Crystal record: AgHSe (Cc)

This crystal was modelled from LiHSe (Cc) by replacing Li by Ag.

Method
PBEsol: plane-wave DFT (VASP), gave the structure
HSE06: hybrid DFT (VASP), at the PBEsol geometry
PET-OMAD-S: machine-learned potential, relaxed for itself
r2SCAN: meta-GGA DFT (VASP), relaxed for itself

Computing times, on virtual CPUs of a shared Intel Xeon server
Method | k-points | One run
PBEsol (VASP) | 6×6×4 | 37 s on 1 CPU
r2SCAN (VASP) | 6×6×4 | 3.1 min on 1 CPU
B3PW91 (VASP) | 3×3×2 | 93 s on 1 CPU
HSE06 (VASP) | 3×3×2 | 96 s on 1 CPU
RPA@r2SCAN (VASP) | n/a | 1.8 h on 16 CPUs
PET-OMAD-S | n/a | under 1 s on 1 CPU
One run is the wall time to compute the 6-atom cell from scratch, at fixed geometry with those k-points, plus any analysis of its bands, orbitals and charges, which differs between methods. The RPA's time for a cell covers about twenty starts of its program, on the primitive cell and several k-meshes, which count as one run.

The cell's proportions changed by 33% as it relaxed. The relaxed crystal lies within 0.1 Å of the higher symmetry Ama2. In a test of crystals so near a higher symmetry, about one in twenty had stopped over 1 meV per atom short of its minimum. Optical values are for the mean permittivity over polarisations, from direct transitions, broadened by 0.1 eV or more, and lack excitons, local fields and phonons. They have a k-mesh of their own (12×12×8), which can leave them a few per cent off. For HSE06 they come from the transitions of PBEsol, all moved by the difference between the direct gaps, which can jump by a few tenths of an eV where that gap changes its k-point or its bands. The onset of absorption is not the band gap. In tests on known crystals, it was typically 23% too low in PBEsol and 8% too low in r2SCAN, but 9% too high with the hybrid HSE06. In tests on transparent crystals, the index at 589 nm was typically 11% too high in PBEsol and 6% too high in r2SCAN, and 3 or 4% off with the hybrid HSE06. In tests on known crystals, the index and extinction at 193 nm were typically 0.1 off, and at times 0.6. A method whose gap is too narrow can find absorption in a crystal that is really transparent at that wavelength.

Structure
Monoclinic, Cc (No. 9), with a = 5.480 Å, b = 6.817 Å, c = 5.925 Å, β = 90.3°
H 4a (0.004, 0.597, 0.265)
Ag 4a (0.065, 0.001, 0.020)
Se 4a (0.233, 0.718, 0.269)

Properties
Band gap (eV): PBEsol gives 0.48, HSE06 gives 1.58, r2SCAN gives 0.74
Formation energy (eV/atom): PBEsol gives −0.007, PET-OMAD-S gives −0.016, r2SCAN gives −0.061
Volume per atom (Å³): PBEsol gives 18.45, PET-OMAD-S gives 18.41, r2SCAN gives 20.01
Onset of strong absorption (10 per μm), in eV: PBEsol gives 1.95, HSE06 gives 2.90, r2SCAN gives 2.30
Reflectance at 589 nm (%): PBEsol gives 31.3, HSE06 gives 23.6, r2SCAN gives 23.7
Refractive index at 589 nm: PBEsol gives 3.40, HSE06 gives 2.87, r2SCAN gives 2.86
Extinction coefficient at 193 nm: PBEsol gives 1.48, HSE06 gives 1.27, r2SCAN gives 1.11

In PBEsol the gap is direct; the valence edge is mainly Se p and Ag d; the conduction edge is mainly Ag s, Se s and Ag d.

Stability
At 0 K, PBEsol finds it unstable against strain, though PBEsol in the program GPAW finds no imaginary vibration at the zone centre. The RPA's numerical error is about 5 meV per atom in a crystal with a clear gap and 15 in one without, or at times three times that, so it doesn't resolve smaller differences. In RPA@r2SCAN (VASP), at the PBEsol geometry and so with some strain energy, this crystal's formation energy from the elements is −0.028 eV/atom.